Relaxed structures: V3Te2

Sheets with different numbers of (001) layers were taken from layered V3Te2, stacked as in the bulk. Each sheet stands free in vacuum, and its atoms and in-plane lattice relaxed.

V3Te2 (I4/mmm), relaxed in r2SCAN+D3(BJ):
{"group": "I4/mmm", "cell": {"a": 3.271, "c": 17.68}, "sites": [["Te", "4e", 0, 0, 0.1576], ["V", "2a", 0, 0, 0], ["V", "4e", 0, 0, 0.4272]]}

A sheet of V3Te2 (I4/mmm), 1 layer, relaxed in r2SCAN+D3(BJ):
5
Lattice="3.2739 0 0 0 3.2739 0 0 0 18.6737" pbc="T T F"
Te 0 0 6.543
V 1.637 1.637 8.057
V 0 0 9.337
V 1.637 1.637 10.617
Te 0 0 12.131

A sheet of V3Te2 (I4/mmm), 1 layer, relaxed in rVV10:
5
Lattice="3.3216 0 0 0 3.3216 0 0 0 18.6737" pbc="T T F"
Te 0 0 6.498
V 1.661 1.661 8.044
V 0 0 9.337
V 1.661 1.661 10.629
Te 0 0 12.176

A sheet of V3Te2 (I4/mmm), 2 layers, relaxed in r2SCAN+D3(BJ):
10
Lattice="3.2715 0 0 0 3.2715 0 0 0 27.7194" pbc="T T F"
Te 0 0 6.634
V 1.636 1.636 8.15
V 0 0 9.428
V 1.636 1.636 10.715
Te 0 0 12.218
Te 1.636 1.636 15.501
V 0 0 17.004
V 1.636 1.636 18.291
V 0 0 19.569
Te 1.636 1.636 21.085

A sheet of V3Te2 (I4/mmm), 2 layers, relaxed in rVV10:
10
Lattice="3.3209 0 0 0 3.3209 0 0 0 27.7194" pbc="T T F"
Te 0 0 6.489
V 1.66 1.66 8.038
V 0 0 9.329
V 1.66 1.66 10.626
Te 0 0 12.169
Te 1.66 1.66 15.551
V 0 0 17.093
V 1.66 1.66 18.39
V 0 0 19.681
Te 1.66 1.66 21.23

A sheet of V3Te2 (I4/mmm), 3 layers, relaxed in r2SCAN+D3(BJ):
15
Lattice="3.2706 0 0 0 3.2706 0 0 0 36.765" pbc="T T F"
Te 0 0 6.73
V 1.635 1.635 8.245
V 0 0 9.525
V 1.635 1.635 10.812
Te 0 0 12.315
Te 1.635 1.635 15.594
V 0 0 17.097
V 1.635 1.635 18.383
V 0 0 19.668
Te 1.635 1.635 21.171
Te 0 0 24.45
V 1.635 1.635 25.953
V 0 0 27.24
V 1.635 1.635 28.52
Te 0 0 30.035

A sheet of V3Te2 (I4/mmm), 3 layers, relaxed in rVV10:
15
Lattice="3.3211 0 0 0 3.3211 0 0 0 36.765" pbc="T T F"
Te 0 0 6.483
V 1.661 1.661 8.032
V 0 0 9.323
V 1.661 1.661 10.621
Te 0 0 12.163
Te 1.661 1.661 15.543
V 0 0 17.086
V 1.661 1.661 18.383
V 0 0 19.679
Te 1.661 1.661 21.222
Te 0 0 24.602
V 1.661 1.661 26.144
V 0 0 27.442
V 1.661 1.661 28.733
Te 0 0 30.282
